Relaxed structures: Na2Pb2S3

A uniaxial stress strained Na2Pb2S3 along [001]. Positive strain is tensile. Indices refer to the conventional cell of the ordered crystal (C2/m). The atoms and the rest of the lattice relaxed, so that the only stress is the imposed one.

Na2Pb2S3 (C2/m), relaxed in r2SCAN:
{"group": "C2/m", "cell": {"a": 14.035, "b": 4.306, "c": 7.093, "beta": 110.22}, "sites": [["Na", "4i", 0.1643, 0, 0.3408], ["Pb", "4i", 0.1164, 0.5, 0.8819], ["S", "2a", 0, 0, 0], ["S", "4i", 0.2372, 0, 0.7581]]}

Na2Pb2S3 (C2/m), relaxed in r2SCAN+rVV10+SOC:
{"group": "C2/m", "cell": {"a": 13.903, "b": 4.285, "c": 6.983, "beta": 109.93}, "sites": [["Na", "4i", 0.1624, 0, 0.3435], ["Pb", "4i", 0.1145, 0.5, 0.8751], ["S", "2a", 0, 0, 0], ["S", "4i", 0.2406, 0, 0.762]]}

Na2Pb2S3 (C2/m), -0.75% uniaxial strain along [001], relaxed in r2SCAN:
{"group": "C2/m", "cell": {"a": 14.038, "b": 4.311, "c": 7.04, "beta": 109.87}, "sites": [["Na", "4i", 0.1638, 0, 0.3409], ["Pb", "4i", 0.1164, 0.5, 0.8802], ["S", "2a", 0, 0, 0], ["S", "4i", 0.238, 0, 0.7588]]}

Na2Pb2S3 (C2/m), -0.75% uniaxial strain along [001], relaxed in PBEsol:
{"group": "C2/m", "cell": {"a": 13.902, "b": 4.262, "c": 7.038, "beta": 109.12}, "sites": [["Na", "4i", 0.1619, 0, 0.3414], ["Pb", "4i", 0.1181, 0.5, 0.8844], ["S", "2a", 0, 0, 0], ["S", "4i", 0.2363, 0, 0.7571]]}

Na2Pb2S3 (C2/m), -0.75% uniaxial strain along [001], relaxed in r2SCAN+rVV10+SOC:
{"group": "C2/m", "cell": {"a": 13.898, "b": 4.29, "c": 6.929, "beta": 109.48}, "sites": [["Na", "4i", 0.1617, 0, 0.3439], ["Pb", "4i", 0.1146, 0.5, 0.8734], ["S", "2a", 0, 0, 0], ["S", "4i", 0.2418, 0, 0.7628]]}

Na2Pb2S3 (C2/m), +0.75% uniaxial strain along [001], relaxed in r2SCAN:
{"group": "C2/m", "cell": {"a": 14.03, "b": 4.3, "c": 7.146, "beta": 110.53}, "sites": [["Na", "4i", 0.1646, 0, 0.3407], ["Pb", "4i", 0.1165, 0.5, 0.8835], ["S", "2a", 0, 0, 0], ["S", "4i", 0.2364, 0, 0.7573]]}

Na2Pb2S3 (C2/m), +0.75% uniaxial strain along [001], relaxed in PBEsol:
{"group": "C2/m", "cell": {"a": 13.89, "b": 4.251, "c": 7.145, "beta": 109.74}, "sites": [["Na", "4i", 0.1626, 0, 0.3412], ["Pb", "4i", 0.1184, 0.5, 0.8878], ["S", "2a", 0, 0, 0], ["S", "4i", 0.2347, 0, 0.7556]]}

Na2Pb2S3 (C2/m), +0.75% uniaxial strain along [001], relaxed in r2SCAN+rVV10+SOC:
{"group": "C2/m", "cell": {"a": 13.9, "b": 4.28, "c": 7.034, "beta": 110.3}, "sites": [["Na", "4i", 0.1629, 0, 0.3433], ["Pb", "4i", 0.1145, 0.5, 0.8768], ["S", "2a", 0, 0, 0], ["S", "4i", 0.2397, 0, 0.7612]]}

Na2Pb2S3 (C2/m), +1.5% uniaxial strain along [001], relaxed in r2SCAN:
{"group": "C2/m", "cell": {"a": 14.025, "b": 4.296, "c": 7.2, "beta": 110.82}, "sites": [["Na", "4i", 0.165, 0, 0.3407], ["Pb", "4i", 0.1166, 0.5, 0.8852], ["S", "2a", 0, 0, 0], ["S", "4i", 0.2356, 0, 0.7566]]}

Na2Pb2S3 (C2/m), +1.5% uniaxial strain along [001], relaxed in PBEsol:
{"group": "C2/m", "cell": {"a": 13.883, "b": 4.245, "c": 7.198, "beta": 110.02}, "sites": [["Na", "4i", 0.1629, 0, 0.341], ["Pb", "4i", 0.1186, 0.5, 0.8894], ["S", "2a", 0, 0, 0], ["S", "4i", 0.2339, 0, 0.7549]]}

Na2Pb2S3 (C2/m), +1.5% uniaxial strain along [001], relaxed in r2SCAN+rVV10+SOC:
{"group": "C2/m", "cell": {"a": 13.901, "b": 4.276, "c": 7.087, "beta": 110.68}, "sites": [["Na", "4i", 0.1635, 0, 0.3431], ["Pb", "4i", 0.1145, 0.5, 0.8785], ["S", "2a", 0, 0, 0], ["S", "4i", 0.2387, 0, 0.7604]]}

Na2Pb2S3 (C2/m), +1.5% uniaxial strain along [001], other dimensions held, relaxed in r2SCAN:
{"group": "C2/m", "cell": {"a": 14.059, "b": 4.306, "c": 7.199, "beta": 110.48}, "sites": [["Na", "4i", 0.1646, 0, 0.3404], ["Pb", "4i", 0.1172, 0.5, 0.8864], ["S", "2a", 0, 0, 0], ["S", "4i", 0.2361, 0, 0.7567]]}

Na2Pb2S3 (C2/m), +1.5% uniaxial strain along [001], other dimensions held, relaxed in PBEsol:
{"group": "C2/m", "cell": {"a": 13.92, "b": 4.256, "c": 7.198, "beta": 109.71}, "sites": [["Na", "4i", 0.1627, 0, 0.3407], ["Pb", "4i", 0.1192, 0.5, 0.8906], ["S", "2a", 0, 0, 0], ["S", "4i", 0.2342, 0, 0.755]]}

Na2Pb2S3 (C2/m), +1.5% uniaxial strain along [001], other dimensions held, relaxed in r2SCAN+rVV10+SOC:
{"group": "C2/m", "cell": {"a": 13.923, "b": 4.285, "c": 7.086, "beta": 110.17}, "sites": [["Na", "4i", 0.1626, 0, 0.3431], ["Pb", "4i", 0.1155, 0.5, 0.8802], ["S", "2a", 0, 0, 0], ["S", "4i", 0.2395, 0, 0.7603]]}
